Relaxed structures: AgPd2AuSn2

In AgPd2AuSn2, every Sn atom was replaced by Ge, In or Sb. Each began in the structure of AgPd2AuSn2, and the atoms and the lattice relaxed within its symmetry.

AgPd2AuGe2 (P3m1), held on the lattice of AgPd2AuSn2, relaxed in PBEsol (VASP):
{"group": "P3m1", "cell": {"a": 4.594, "c": 5.771}, "sites": [["Ag", "1a", 0, 0, 0.2996], ["Au", "1b", "1/3", "2/3", 0.5171], ["Ge", "1a", 0, 0, 0.7833], ["Ge", "1c", "2/3", "1/3", 0.1586], ["Pd", "1b", "1/3", "2/3", 0.0201], ["Pd", "1c", "2/3", "1/3", 0.7213]]}
